Computed properties of NbMoSe2Te2 (Pm)

This crystal was built from TiMoSe2Te2 (Pm; itself made from MoTe2 by substitution) by replacing Ti by Nb.

How was it computed?
We optimised the atoms and lattice with plane-wave PBE+D3(BJ) in VASP, keeping the symmetry.

Computing times, on virtual CPUs of a shared server
Method | k-points | One run
PBE+D3(BJ) (VASP) | 5×9×2 | 2.8 min on 4 CPUs
revTPSS (VASP) | 5×9×2 | 3.8 min on 8 CPUs
One run is the wall time to compute the 12-atom cell from scratch, at fixed geometry with those k-points, plus any analysis of its bands, orbitals and charges, which differs between methods.

The density of states is a broadened average over interpolated bands, and can be 20% or more from the value at the Fermi level itself.

What does the calculation predict?
Property | PBE+D3(BJ)
Formation energy (eV/atom) | −0.510
Volume per atom (Å³) | 22.86
Density of states within 0.4 eV of E_F (states/eV per atom) | 0.43

It has no band gap in PBE+D3(BJ), and the states at the Fermi level are mainly Mo d, Nb d and Te p.

Where are the atoms?
The crystal is monoclinic (Pm). Its primitive cell in POSCAR format:
NbMoSe2Te2
1.0
6.3033 0 0.5849
0 3.3501 0
0.9214 0 13.0789
Nb Se Mo Te
2 4 2 4
Direct
0.1827 0 0.0022
0.8241 0 0.5096
0.5348 0 0.095
0.9575 0 0.8568
0.8777 0.5 0.6478
0.1476 0 0.362
0.8041 0.5 0.9924
0.1906 0.5 0.4993
0.47 0.5 0.8695
0.0085 0.5 0.1598
0.3952 0 0.6247
0.6072 0.5 0.3809